Crystal record: HgZn7S7Te (Pm)

The starting structure is that of ZnS (P6_3mc), with 1/8 of the Zn replaced by Hg and 1/8 of the S replaced by Te in one ordered arrangement.

How was it computed?
Structure relaxed by r2SCAN in our DFT code. Relaxed separately: PBEsol (our DFT code) and the machine-learned potential MACE-MPA-0.

Computing times, on virtual CPUs of a shared AMD EPYC server
Method | k-points | One run
r2SCAN (our DFT code) | 4×7×2 | 2.2 min on 1 CPU
r2SCAN (VASP) | 4×7×2 | not given
PBEsol (our DFT code) | 4×7×2 | 70 s on 1 CPU
MS-PBEl (VASP) | 4×7×2 | not given
r2SCAN+SOC (our DFT code) | 4×7×2 | 1.7 min on 4 CPUs
HSE06 (VASP) | 2×3×1 | not given
MACE-MPA-0 | n/a | under 1 s on 1 CPU
One run is the wall time to compute the 16-atom cell from scratch, at fixed geometry with those k-points, plus any analysis of its bands, orbitals and charges, which differs between methods. Semilocal runs correct the energies, forces and stresses of HSE06 (VASP) for a coarse k-mesh, and a single run's time leaves them out.

The formation energy's elemental references include the S8 molecule.

Where are the atoms?
The crystal is monoclinic (Pm). Its primitive cell in POSCAR format:
HgZn7S7Te
1.0
-6.8052 0 0.0057
0 3.9106 0
0.0108 0 -12.8479
S Zn Te Hg
7 7 1 1
Direct
0.1707 0 0.1853
0.33 0.5 0.4335
0.1929 0 0.687
0.3303 0.5 0.9389
0.6591 0.5 0.1819
0.6437 0.5 0.6862
0.8343 0 0.9512
0.1705 0 0.0023
0.3327 0.5 0.2483
0.1916 0 0.5036
0.3327 0.5 0.7564
0.6603 0.5 0.0001
0.8321 0 0.2317
0.6388 0.5 0.5067
0.836 0 0.4342
0.8443 0 0.7527

Hg has 4 S at 2.52 to 2.55 Å.

What does the calculation predict?
Property | r2SCAN | PBEsol | MACE-MPA-0
Formation energy (eV/atom) | −0.808 | −0.661 | −0.655
Bulk modulus (GPa) | n/a | 70 | 61
Shear modulus (GPa) | n/a | 29 | 26

What is known of its stability?
At 0 K, PBEsol finds no imaginary vibration at the zone centre.